Relaxed structures: Ag2In2TeSe3

In Ag2In2TeSe3, a fraction x of the In atoms was replaced by Ga. Every composition used one cell of 8 atoms with 2 of these sites, and the atoms and the lattice relaxed.

Ag2In2TeSe3 (C2), relaxed in r2SCAN-L (VASP):
{"group": "C2", "cell": {"a": 13.598, "b": 6.241, "c": 6.322, "beta": 116.88}, "sites": [["Ag", "4c", 0.1326, 0.1146, 0.3681], ["In", "4c", 0.1273, 0.6339, 0.885], ["Se", "2a", 0, 0.8724, 0], ["Se", "4c", 0.2494, 0.8802, 0.7609], ["Te", "2b", 0, 0.3702, 0.5]]}

Ag2In2TeSe3 (C2), relaxed in HISS (our DFT code):
{"group": "C2", "cell": {"a": 13.48, "b": 6.203, "c": 6.277, "beta": 116.9}, "sites": [["Ag", "4c", 0.1317, 0.1145, 0.3693], ["In", "4c", 0.1277, 0.6342, 0.886], ["Se", "2a", 0, 0.8682, 0], ["Se", "4c", 0.2498, 0.8794, 0.7651], ["Te", "2b", 0, 0.3757, 0.5]]}

Ag2InGaTeSe3 (P1), relaxed in PBEsol (our DFT code):
8
Lattice="-3.0095 3.0953 5.8909 3.026 -3.0065 5.8511 3.0167 3.0137 -5.8426" pbc="T T T"
Se 1.453 1.605 -1.517
Ag 5.949 0.078 -0.088
In 3.077 2.996 0.002
Se 4.5 1.466 1.57
Ga 3.093 0.077 2.981
Ag -0.043 3.01 3.027
Se 1.62 1.464 4.351
Te -1.482 1.677 7.408

Ag2InGaTeSe3 (P1), relaxed in r2SCAN (our DFT code):
8
Lattice="-3.0524 3.1613 5.878 3.067 -3.0522 5.8274 3.0569 3.0566 -5.8201" pbc="T T T"
Se 1.473 1.675 -1.51
Ag 6.021 0.077 -0.094
In 3.114 3.05 0.008
Se 4.521 1.493 1.569
Ga 3.133 0.079 2.972
Ag -0.042 3.07 3.028
Se 1.649 1.447 4.338
Te -1.468 1.722 7.385

Ag2InGaTeSe3 (P1), relaxed in r2SCAN-L (VASP):
8
Lattice="-3.0645 3.1888 5.8805 3.0842 -3.0656 5.8254 3.0703 3.0713 -5.8154" pbc="T T T"
Se 1.478 1.697 -1.504
Ag 6.054 0.066 -0.096
In 3.131 3.071 0.013
Se 4.547 1.504 1.57
Ga 3.15 0.088 2.969
Ag -0.053 3.1 3.039
Se 1.659 1.456 4.336
Te -1.46 1.74 7.392

Ag2InGaTeSe3 (P1), relaxed in HISS (our DFT code):
8
Lattice="-3.0501 3.1607 5.8413 3.068 -3.0496 5.7917 3.0541 3.0536 -5.7826" pbc="T T T"
Se 1.476 1.707 -1.499
Ag 6.04 0.07 -0.08
In 3.112 3.052 0.005
Se 4.487 1.491 1.549
Ga 3.128 0.084 2.958
Ag -0.054 3.062 2.998
Se 1.647 1.427 4.317
Te -1.436 1.712 7.345

Ag2Ga2TeSe3 (C2), relaxed in r2SCAN-L (VASP):
{"group": "C2", "cell": {"a": 12.717, "b": 6.082, "c": 6.222, "beta": 117.82}, "sites": [["Ag", "4c", 0.1334, 0.1111, 0.3733], ["Ga", "4c", 0.1278, 0.6343, 0.8864], ["Se", "2a", 0, 0.8506, 0], ["Se", "4c", 0.2495, 0.3803, 0.2127], ["Te", "2b", 0, 0.398, 0.5]]}

Ag2Ga2TeSe3 (C2), relaxed in HISS (our DFT code):
{"group": "C2", "cell": {"a": 12.672, "b": 6.044, "c": 6.16, "beta": 117.75}, "sites": [["Ag", "4c", 0.132, 0.112, 0.3718], ["Ga", "4c", 0.1283, 0.6344, 0.8875], ["Se", "2a", 0, 0.8468, 0], ["Se", "4c", 0.2498, 0.3799, 0.211], ["Te", "2b", 0, 0.4006, 0.5]]}
